Relaxed structures: FeRhCo2

In FeRhCo2, one Rh atom in 8 was replaced by Mn or Ni. All runs used one cell of 32 atoms, in which the atoms and the lattice relaxed.

FeRhCo2 (I-4m2), spin-polarized, relaxed in r2SCAN:
{"group": "I-4m2", "cell": {"a": 3.66, "c": 7.255}, "sites": [["Co", "2b", 0, 0, 0.5], ["Co", "2c", 0, 0.5, 0.25], ["Fe", "2a", 0, 0, 0], ["Rh", "2d", 0, 0.5, 0.75]]}

Mn substituting for Rh in FeRhCo2 (I-4m2), 1 in 8, spin-polarized, relaxed in r2SCAN:
{"group": "P-4m2", "cell": {"a": 7.301, "c": 7.275}, "sites": [["Co", "1a", 0, 0, 0], ["Co", "1b", 0.5, 0.5, 0], ["Co", "2g", 0, 0.5, 0.9958], ["Co", "4i", 0.2494, 0.2494, 0.5], ["Co", "4j", 0, 0.2493, 0.7524], ["Co", "4k", 0.2493, 0.5, 0.2498], ["Fe", "4j", 0, 0.2543, 0.2461], ["Fe", "4k", 0.2519, 0.5, 0.7507], ["Mn", "1d", 0, 0, 0.5], ["Rh", "1c", 0.5, 0.5, 0.5], ["Rh", "2g", 0, 0.5, 0.5036], ["Rh", "4h", 0.2515, 0.2515, 0]]}

Mn substituting for Rh in FeRhCo2 (I-4m2), 1 in 8, spin-polarized, relaxed in PBEsol (doubtful):
{"group": "P-4m2", "cell": {"a": 7.115, "c": 7.146}, "sites": [["Co", "1a", 0, 0, 0], ["Co", "1b", 0.5, 0.5, 0], ["Co", "2g", 0, 0.5, 0.9985], ["Co", "4i", 0.2461, 0.2461, 0.5], ["Co", "4j", 0, 0.2462, 0.7463], ["Co", "4k", 0.2484, 0.5, 0.25], ["Fe", "4j", 0, 0.2457, 0.2538], ["Fe", "4k", 0.25, 0.5, 0.7495], ["Mn", "1d", 0, 0, 0.5], ["Rh", "1c", 0.5, 0.5, 0.5], ["Rh", "2g", 0, 0.5, 0.5], ["Rh", "4h", 0.2486, 0.2486, 0]]}

Ni substituting for Rh in FeRhCo2 (I-4m2), 1 in 8, spin-polarized, relaxed in r2SCAN:
{"group": "P-4m2", "cell": {"a": 7.281, "c": 7.242}, "sites": [["Co", "1a", 0, 0, 0], ["Co", "1b", 0.5, 0.5, 0], ["Co", "2g", 0, 0.5, 0.0013], ["Co", "4i", 0.2458, 0.2458, 0.5], ["Co", "4j", 0, 0.2471, 0.7458], ["Co", "4k", 0.2491, 0.5, 0.2506], ["Fe", "4j", 0, 0.2424, 0.2553], ["Fe", "4k", 0.248, 0.5, 0.7487], ["Ni", "1d", 0, 0, 0.5], ["Rh", "1c", 0.5, 0.5, 0.5], ["Rh", "2g", 0, 0.5, 0.4985], ["Rh", "4h", 0.2488, 0.2488, 0]]}

Ni substituting for Rh in FeRhCo2 (I-4m2), 1 in 8, spin-polarized, relaxed in PBEsol:
{"group": "P-4m2", "cell": {"a": 7.13, "c": 7.163}, "sites": [["Co", "1a", 0, 0, 0], ["Co", "1b", 0.5, 0.5, 0], ["Co", "2g", 0, 0.5, 0.9983], ["Co", "4i", 0.2464, 0.2464, 0.5], ["Co", "4j", 0, 0.2463, 0.7458], ["Co", "4k", 0.2486, 0.5, 0.2497], ["Fe", "4j", 0, 0.2454, 0.2542], ["Fe", "4k", 0.2503, 0.5, 0.7499], ["Ni", "1d", 0, 0, 0.5], ["Rh", "1c", 0.5, 0.5, 0.5], ["Rh", "2g", 0, 0.5, 0.5003], ["Rh", "4h", 0.2489, 0.2489, 0]]}
